Crystal record: Co10BGe6 (P-31m)

The starting structure is that of Nb10Ge6C (P-31m), with Nb replaced by Co, and C replaced by B.

Method
VASP relaxed the atoms and the lattice in PBE, with PBE PAW potentials (B, Co, Ge_d), a 520 eV cutoff, Gaussian smearing of 0.1 eV and 5×5×5 k-points along the computed cell's own vectors. The spins are collinear and spin–orbit coupling is left out, so no moment has an orbital part. An atom's moment is the part within a sphere round it, so the atoms' moments needn't add up to the cell's. In a test, such moments on V to Ni lay typically 0.2 to 0.4 μB from measured ordered moments. In a test, a search of spin orders like the one below ended with antiparallel spins for three in four known antiferromagnets, and with parallel ones for seven in eight ferromagnets.

Computing times, on virtual CPUs of a shared Intel Xeon server
Method | k-points | Work | Runs | Total CPU time
PBE (VASP) | 5×5×5 | 1 cell of 17 atoms, relaxed | 6 | 4.7 h
A total includes any relaxation, mostly from another method's geometry, and further runs for band edges, spin states, other properties or references, whose cells and meshes can differ.

The PBE formation energy is against the pure elements, each relaxed by the same method, and has no fitted corrections. In a test on known compounds, such values lay typically 0.05 eV per atom from measured enthalpies, and over 0.18 in one case of ten. It doesn't show whether the crystal is stable against other compounds.

Structure
The crystal is trigonal, P-31m (No. 162), with a = 6.788 Å, c = 4.964 Å. These and the sites are of the conventional cell, and the computed one has 17 atoms.

Element | Site | Position | Spin moment in PBE (μB)
B | 1b | 0, 0, 1/2 | −0.05
Co | 6k | 0, 0.2294, 0.7627 | 0.64
Co | 2c | 1/3, 2/3, 0 | −0.13
Co | 2d | 1/3, 2/3, 1/2 | 0.15
Ge | 6k | 0, 0.4021, 1/4 | −0.01

Results
Property | Method and value
Net spin moment of the 17-atom cell | PBE gives 3.67 μB
Formation energy | PBE gives −0.128 eV/atom
Volume | PBE gives 11.65 Å³ per atom

In PBE the state given has parallel spins, and no gap or one of under 0.1 eV. Its spins started with sizes of 2.5 μB on Co. The crystal was first relaxed from a start with parallel spins, and two other patterns of signs were then tried at that geometry. The first state is the one given. The nearest other had antiparallel spins that cancel, and lay 5 meV per atom of Co above it. So small a difference leaves the true order open. The relaxation kept the symmetry of the atoms and their starting spins. Any distortions of under 0.02 Å were then averaged out.